Relaxed structures: LaLu2AlO6

Films of LaLu2AlO6 were cut with (010) or (110) faces. Each has the bulk's composition, and bare surfaces. Indices refer to the conventional cell of the ordered crystal (Pmn21). The in-plane lattice was held at the bulk's, and all atoms relaxed.

LaLu2AlO6 (Pmn21), relaxed in HSE06:
{"group": "Pmn2_1", "cell": {"a": 8.62, "b": 5.569, "c": 5.55}, "sites": [["Al", "2a", 0, 0.2394, 0.5186], ["La", "2a", 0, 0.7012, 0.0425], ["Lu", "4b", 0.2454, 0.7606, 0.5088], ["O", "2a", 0, 0.3259, 0.8317], ["O", "2a", 0, 0.9013, 0.5657], ["O", "4b", 0.1512, 0.41, 0.3483], ["O", "4b", 0.2021, 0.9088, 0.1636]]}

LaLu2AlO6 (Pmn21), relaxed in PBEsol:
{"group": "Pmn2_1", "cell": {"a": 8.482, "b": 5.56, "c": 5.522}, "sites": [["Al", "2a", 0, 0.2335, 0.5195], ["La", "2a", 0, 0.7056, 0.0351], ["Lu", "4b", 0.2472, 0.7569, 0.5081], ["O", "2a", 0, 0.3192, 0.8369], ["O", "2a", 0, 0.8928, 0.5672], ["O", "4b", 0.1534, 0.4095, 0.3488], ["O", "4b", 0.2048, 0.91, 0.1637]]}

LaLu2AlO6 (Pmn21), relaxed in r2SCAN+D3(BJ):
{"group": "Pmn2_1", "cell": {"a": 8.441, "b": 5.573, "c": 5.547}, "sites": [["Al", "2a", 0, 0.2337, 0.5181], ["La", "2a", 0, 0.7133, 0.022], ["Lu", "4b", 0.2473, 0.7549, 0.5058], ["O", "2a", 0, 0.319, 0.8333], ["O", "2a", 0, 0.8956, 0.5735], ["O", "4b", 0.1553, 0.4057, 0.3523], ["O", "4b", 0.2006, 0.9163, 0.1684]]}

The (010) surface of LaLu2AlO6 (Pmn21), 11.1 Å film, relaxed in HSE06:
40
Lattice="5.5495 0 0 0 8.6214 0 0 0 23.1143" pbc="T T F"
O 3.425 0 6.859
O 2.021 4.311 6.955
O 5.096 2.729 7.061
O 5.096 5.892 7.061
La 0.105 0 7.161
Lu 2.962 2.332 7.408
Lu 2.962 6.289 7.408
Al 0.307 4.311 7.477
O 1.385 1.24 8.65
O 1.385 7.381 8.65
O 3.509 2.787 9.283
O 0.516 4.311 9.342
O 3.509 5.835 9.283
Al 2.265 0 9.967
Lu 5.407 2.252 9.954
Lu 5.407 6.37 9.954
O 4.172 0 10.062
La 2.693 4.311 10.659
O 1.637 1.337 11.218
O 1.637 7.285 11.218
O 4.412 2.974 11.896
O 4.412 5.647 11.896
La 5.467 0 12.455
O 1.397 4.311 13.052
Al 5.04 4.311 13.148
Lu 2.633 2.059 13.16
Lu 2.633 6.562 13.16
O 3.29 0 13.773
O 0.735 1.524 13.832
O 0.735 7.097 13.832
O 4.16 3.07 14.465
O 4.16 5.551 14.465
Al 3.082 0 15.637
Lu 0.187 1.978 15.706
Lu 0.187 6.643 15.706
La 2.879 4.311 15.953
O 2.321 1.581 16.054
O 2.321 7.04 16.054
O 4.796 0 16.159
O 0.65 4.311 16.256

The (010) surface of LaLu2AlO6 (Pmn21), 11.1 Å film, relaxed in PBEsol:
40
Lattice="5.5217 0 0 0 8.4835 0 0 0 23.1143" pbc="T T F"
O 3.36 0 6.872
O 2.013 4.242 6.945
O 5.069 2.643 7.074
O 5.069 5.841 7.074
La 0.079 0 7.174
Lu 2.931 2.281 7.414
Lu 2.931 6.203 7.414
Al 0.299 4.242 7.49
O 1.387 1.23 8.662
O 1.387 7.253 8.662
O 3.488 2.742 9.282
O 3.488 5.741 9.282
O 0.512 4.242 9.352
Al 2.274 0 9.956
O 4.203 0 10.02
Lu 5.375 2.2 9.953
Lu 5.375 6.284 9.953
La 2.667 4.242 10.67
O 1.655 1.338 11.227
O 1.655 7.145 11.227
O 4.416 2.904 11.888
O 4.416 5.58 11.888
La 5.428 0 12.444
O 1.443 4.242 13.094
Lu 2.614 2.042 13.161
Al 5.035 4.242 13.158
Lu 2.614 6.442 13.161
O 3.273 0 13.762
O 0.727 1.499 13.832
O 0.727 6.984 13.832
O 4.148 3.011 14.452
O 4.148 5.472 14.452
Al 3.06 0 15.624
Lu 0.17 1.961 15.7
Lu 0.17 6.522 15.7
La 2.84 4.242 15.94
O 2.308 1.599 16.04
O 2.308 6.884 16.04
O 4.774 0 16.17
O 0.599 4.242 16.242

The (010) surface of LaLu2AlO6 (Pmn21), 11.1 Å film, relaxed in r2SCAN:
40
Lattice="5.558 0 0 0 8.4989 0 0 0 23.1143" pbc="T T F"
O 3.392 0 6.845
O 2.018 4.249 6.938
O 5.101 2.668 7.042
O 5.101 5.831 7.042
La 0.099 0 7.139
Lu 2.961 2.287 7.395
Lu 2.961 6.212 7.395
Al 0.304 4.249 7.464
O 1.395 1.234 8.653
O 1.395 7.265 8.653
O 3.524 2.749 9.263
O 0.508 4.249 9.325
O 3.524 5.75 9.263
Lu 5.408 2.205 9.95
Lu 5.408 6.294 9.95
Al 2.279 0 9.959
O 4.199 0 10.026
La 2.676 4.249 10.652
O 1.664 1.339 11.22
O 1.664 7.16 11.22
O 4.443 2.91 11.895
O 4.443 5.589 11.895
La 5.455 0 12.462
O 1.42 4.249 13.088
Lu 2.629 2.045 13.165
Al 5.058 4.249 13.156
Lu 2.629 6.454 13.165
O 3.287 0 13.789
O 0.745 1.5 13.851
O 0.745 6.999 13.851
O 4.174 3.015 14.461
O 4.174 5.484 14.461
Al 3.083 0 15.65
Lu 0.182 1.963 15.72
Lu 0.182 6.536 15.72
La 2.878 4.249 15.975
O 2.322 1.582 16.072
O 2.322 6.917 16.072
O 4.797 0 16.177
O 0.613 4.249 16.269

The (010) surface of LaLu2AlO6 (Pmn21), 11.1 Å film, relaxed in r2SCAN+D3(BJ):
40
Lattice="5.5468 0 0 0 8.4407 0 0 0 23.1143" pbc="T T F"
O 3.372 0 6.84
O 2.012 4.22 6.928
O 5.093 2.639 7.039
O 5.093 5.802 7.039
La 0.1 0 7.137
Lu 2.953 2.267 7.393
Lu 2.953 6.174 7.393
Al 0.303 4.22 7.465
O 1.394 1.228 8.658
O 1.394 7.213 8.658
O 3.518 2.733 9.26
O 0.51 4.22 9.321
O 3.518 5.708 9.26
Al 2.277 0 9.959
O 4.196 0 10.022
Lu 5.394 2.183 9.953
Lu 5.394 6.258 9.953
La 2.663 4.22 10.651
O 1.667 1.337 11.22
O 1.667 7.104 11.22
O 4.44 2.884 11.894
O 4.44 5.557 11.894
La 5.437 0 12.463
O 1.423 4.22 13.093
Lu 2.621 2.037 13.162
Al 5.05 4.22 13.155
Lu 2.621 6.403 13.162
O 3.283 0 13.793
O 0.745 1.487 13.855
O 0.745 6.953 13.855
O 4.167 2.992 14.457
O 4.167 5.448 14.457
Al 3.077 0 15.65
Lu 0.179 1.953 15.721
Lu 0.179 6.487 15.721
La 2.873 4.22 15.978
O 2.32 1.581 16.076
O 2.32 6.859 16.076
O 4.786 0 16.186
O 0.598 4.22 16.274

The (110) surface of LaLu2AlO6 (Pmn21), 9.3 Å film, relaxed in HSE06:
40
Lattice="10.263 0 0 0 5.5495 0 0 0 21.8874" pbc="T T F"
O 6.408 4.752 6.4
La 7.818 3.204 6.68
Lu 1.272 2.998 6.941
O 9.847 4.364 6.955
O 3.188 2.069 7.366
O 0.541 1.262 7.708
O 8.103 1.316 8.182
Lu 6.254 0.087 8.289
Al 9.438 0.086 8.291
O 1.957 3.973 8.579
Lu 2.378 0.52 8.669
O 7.827 4.178 8.706
Al 3.861 3.037 8.788
O 5.443 2.158 8.954
O 4.325 4.799 9.045
O 10.133 5.506 9.955
O 3.005 2.012 10.109
Lu 7.271 2.566 10.142
O 6.915 0.397 10.599
La 0.95 3.437 10.682
La 4.715 0.663 11.206
O 9.013 3.171 11.288
Lu 8.657 5.341 11.745
O 2.66 4.787 11.779
O 5.795 2.731 11.932
O 1.34 2.024 12.843
O 0.222 4.933 12.933
Al 1.804 0.262 13.1
O 8.101 1.403 13.181
Lu 3.287 3.295 13.218
O 3.709 1.198 13.308
Al 6.49 2.861 13.596
Lu 9.674 2.862 13.598
O 7.826 4.09 13.705
O 5.124 4.037 14.18
O 2.477 4.844 14.521
Lu 4.393 0.223 14.946
O 6.081 1.589 14.932
La 8.11 0.429 15.207
O 9.52 1.977 15.487

The (110) surface of LaLu2AlO6 (Pmn21), 9.3 Å film, relaxed in PBEsol:
40
Lattice="10.1429 0 0 0 5.5217 0 0 0 21.8874" pbc="T T F"
O 6.425 4.843 6.474
La 7.691 3.168 6.823
Lu 1.303 2.898 6.921
O 9.781 4.262 7.048
O 3.177 1.924 7.4
O 0.538 1.229 7.745
Lu 6.189 0.17 8.34
Al 9.326 0.036 8.378
O 8.072 1.377 8.372
O 2.064 3.881 8.538
O 5.553 2.326 8.705
Lu 2.331 0.466 8.758
Al 3.867 3.013 8.761
O 7.831 4.277 8.815
O 4.323 4.807 9.151
O 0.051 5.489 10.005
O 3.108 1.959 10.138
Lu 7.145 2.606 10.194
O 6.804 0.463 10.634
La 0.953 3.262 10.572
La 4.646 0.501 11.315
O 8.938 3.223 11.254
O 2.491 4.72 11.75
Lu 8.597 5.367 11.693
O 5.548 2.728 11.882
O 1.276 2.046 12.737
Al 1.732 0.252 13.126
O 7.911 1.516 13.072
Lu 3.268 3.227 13.129
O 0.046 5.087 13.182
O 3.535 1.12 13.349
Al 6.416 2.797 13.509
Lu 9.553 2.931 13.547
O 7.669 4.138 13.515
O 5.061 3.99 14.143
O 2.422 4.685 14.487
O 5.961 1.501 14.84
Lu 4.296 0.137 14.966
La 8.05 0.407 15.064
O 9.317 2.082 15.414

The (110) surface of LaLu2AlO6 (Pmn21), 9.3 Å film, relaxed in r2SCAN:
40
Lattice="10.1683 0 0 0 5.558 0 0 0 21.8874" pbc="T T F"
O 6.417 4.865 6.446
La 7.706 3.194 6.78
Lu 1.3 2.931 6.912
O 9.805 4.313 7.029
O 3.191 1.965 7.375
O 0.546 1.245 7.736
Lu 6.21 0.162 8.324
O 8.093 1.366 8.326
Al 9.354 0.047 8.356
O 2.064 3.916 8.528
Lu 2.358 0.473 8.716
O 5.541 2.314 8.728
Al 3.875 3.032 8.749
O 7.841 4.289 8.786
O 4.338 4.818 9.124
O 0.016 5.524 9.988
O 3.103 1.973 10.108
Lu 7.167 2.62 10.179
O 6.832 0.461 10.624
La 0.95 3.296 10.576
La 4.663 0.517 11.312
O 8.949 3.24 11.263
Lu 8.614 5.399 11.708
O 2.51 4.752 11.779
O 5.597 2.745 11.899
O 1.275 2.039 12.764
Al 1.738 0.253 13.138
O 7.94 1.51 13.101
Lu 3.255 3.252 13.171
O 0.071 5.093 13.16
O 3.549 1.137 13.36
Al 6.427 2.826 13.532
Lu 9.572 2.941 13.564
O 7.688 4.145 13.561
O 5.066 4.024 14.152
O 2.422 4.744 14.513
O 5.976 1.534 14.859
Lu 4.313 0.152 14.975
La 8.076 0.415 15.107
O 9.364 2.086 15.442

The (110) surface of LaLu2AlO6 (Pmn21), 9.3 Å film, relaxed in r2SCAN+D3(BJ):
40
Lattice="10.1154 0 0 0 5.5468 0 0 0 21.8874" pbc="T T F"
O 6.415 4.89 6.463
La 7.661 3.185 6.819
Lu 1.324 2.905 6.907
O 9.779 4.287 7.058
O 3.199 1.922 7.398
O 0.557 1.239 7.747
Lu 6.183 0.185 8.34
Al 9.319 0.044 8.374
O 8.077 1.38 8.375
O 2.097 3.889 8.519
O 5.56 2.353 8.678
Lu 2.35 0.452 8.756
Al 3.877 3.018 8.758
O 7.823 4.306 8.818
O 4.339 4.806 9.166
O 0.066 5.522 9.994
O 3.129 1.959 10.128
Lu 7.116 2.635 10.202
La 0.938 3.237 10.533
O 6.789 0.482 10.63
O 8.91 3.255 11.257
La 4.646 0.463 11.355
Lu 8.583 5.409 11.686
O 2.455 4.733 11.759
O 5.518 2.749 11.893
O 1.245 2.033 12.721
Al 1.707 0.244 13.129
O 7.876 1.533 13.07
Lu 3.234 3.226 13.132
O 0.024 5.126 13.209
O 3.487 1.116 13.368
Al 6.38 2.817 13.514
Lu 9.516 2.958 13.547
O 7.622 4.153 13.512
O 5.027 4.012 14.141
O 2.384 4.695 14.489
O 5.92 1.514 14.829
Lu 4.259 0.131 14.981
La 8.039 0.411 15.069
O 9.284 2.116 15.425
